Relaxed structures: BaPt

In BaPt, every Ba atom was replaced by La or Eu. Each began in the structure of BaPt, and the atoms and the lattice relaxed within its symmetry.

BaPt (P63/mmc), relaxed in PBEsol (our DFT code):
{"group": "P6_3/mmc", "cell": {"a": 5.003, "c": 5.397}, "sites": [["Ba", "2c", "1/3", "2/3", 0.25], ["Pt", "2a", 0, 0, 0]]}

BaPt (P63/mmc), relaxed in HISS (our DFT code):
{"group": "P6_3/mmc", "cell": {"a": 5.055, "c": 5.519}, "sites": [["Ba", "2c", "1/3", "2/3", 0.25], ["Pt", "2a", 0, 0, 0]]}

BaPt (P63/mmc), relaxed in HSE06 (our DFT code):
{"group": "P6_3/mmc", "cell": {"a": 5.064, "c": 5.498}, "sites": [["Ba", "2c", "1/3", "2/3", 0.25], ["Pt", "2a", 0, 0, 0]]}

BaPt (P63/mmc), relaxed in WC (SIESTA):
{"group": "P6_3/mmc", "cell": {"a": 5.04, "c": 5.348}, "sites": [["Ba", "2c", "1/3", "2/3", 0.25], ["Pt", "2a", 0, 0, 0]]}

LaPt (P63/mmc), relaxed in PBEsol (our DFT code):
{"group": "P6_3/mmc", "cell": {"a": 4.58, "c": 5.66}, "sites": [["La", "2c", "1/3", "2/3", 0.25], ["Pt", "2a", 0, 0, 0]]}

LaPt (P63/mmc), relaxed in HISS (our DFT code):
{"group": "P6_3/mmc", "cell": {"a": 4.642, "c": 5.726}, "sites": [["La", "2c", "1/3", "2/3", 0.25], ["Pt", "2a", 0, 0, 0]]}

LaPt (P63/mmc), relaxed in HSE06 (our DFT code):
{"group": "P6_3/mmc", "cell": {"a": 4.633, "c": 5.728}, "sites": [["La", "2c", "1/3", "2/3", 0.25], ["Pt", "2a", 0, 0, 0]]}

LaPt (P63/mmc), relaxed in WC (SIESTA):
{"group": "P6_3/mmc", "cell": {"a": 4.583, "c": 5.666}, "sites": [["La", "2c", "1/3", "2/3", 0.25], ["Pt", "2a", 0, 0, 0]]}

EuPt (P63/mmc), spin-polarized, relaxed in r2SCAN (our DFT code):
{"group": "P6_3/mmc", "cell": {"a": 4.643, "c": 5.493}, "sites": [["Eu", "2c", "1/3", "2/3", 0.25], ["Pt", "2a", 0, 0, 0]]}

EuPt (P63/mmc), spin-polarized, relaxed in HISS (our DFT code):
{"group": "P6_3/mmc", "cell": {"a": 4.75, "c": 5.482}, "sites": [["Eu", "2c", "1/3", "2/3", 0.25], ["Pt", "2a", 0, 0, 0]]}

EuPt (P63/mmc), spin-polarized, relaxed in HSE06 (our DFT code):
{"group": "P6_3/mmc", "cell": {"a": 4.751, "c": 5.467}, "sites": [["Eu", "2c", "1/3", "2/3", 0.25], ["Pt", "2a", 0, 0, 0]]}
